ZnInSn (F-43m)

The starting structure is a calculated one from the Alexandria database (agm001237132).

How was it computed?
Structure relaxed by r2SCAN in our DFT code. Also run on that structure: the hybrid HISS (our DFT code). Relaxed separately: PBEsol (our DFT code) and the machine-learned potential MACE-MPA-0.

Computing times, on virtual CPUs of a shared AMD EPYC server
Method | k-points | One run
r2SCAN (our DFT code) | 10×10×10 | 28 s on 1 CPU
r2SCAN (VASP) | 10×10×10 | not given
PBEsol (our DFT code) | 10×10×10 | 17 s on 1 CPU
SCAN+rVV10 (VASP) | 10×10×10 | not given
r2SCAN+rVV10 (our DFT code) | 10×10×10 | 15 s on 1 CPU
HSE06 (our DFT code) | 10×10×10 | 52 s on 6 CPUs
HISS (our DFT code) | 10×10×10 | 46 s on 6 CPUs
MACE-MPA-0 | n/a | under 1 s on 1 CPU
One run is the wall time to compute the 3-atom cell from scratch, at fixed geometry with those k-points, plus any analysis of its bands, orbitals and charges, which differs between methods.

The Fermi velocity is from interpolated bands, which at times puts it 10 to 20% too low. HISS tends to make a metal's bands too wide and its moments too large, so a GGA is often nearer to measurement. HISS is a doubly range-separated hybrid on PBE, with exact exchange only at middle range. The density of states is a broadened average over interpolated bands, and can be 20% or more from the value at the Fermi level itself.

What does the calculation predict?
Property | Method and value
Formation energy (eV/atom) | r2SCAN gives 0.076, PBEsol gives 0.053, MACE-MPA-0 gives 0.049
Volume per atom (Å³) | r2SCAN gives 24.11, PBEsol gives 23.67, MACE-MPA-0 gives 25.28
Bulk modulus (GPa) | PBEsol gives 53
Density of states at E_F (states/eV per atom) | r2SCAN gives 0.46, PBEsol gives 0.50, HISS gives 0.41
Shear modulus (GPa) | PBEsol gives 3
Highest phonon at Γ (cm⁻¹) | PBEsol gives 130, MACE-MPA-0 gives 110
Mean Fermi velocity (10⁵ m/s) | r2SCAN gives 11.6, PBEsol gives 11.2, HISS gives 12.8

It has no band gap in r2SCAN. It has none in HSE06 or HISS either. With 14×14×14 k-points in place of 10×10×10, r2SCAN gives a density of states at E_F of 0.39 states/eV per atom and a mean Fermi velocity of 13.6 × 10⁵ m/s.

What is known of its stability?
At 0 K, PBEsol finds no imaginary vibration at the zone centre, though MACE-MPA-0 finds almost no stiffness against one strain. In r2SCAN it is unstable against its elements.

Where are the atoms?
The crystal is cubic, F-43m (No. 216), with a = 6.614 Å. Its sites are Zn 4a (0, 0, 0); In 4c (1/4, 1/4, 1/4); Sn 4d (1/4, 1/4, 3/4).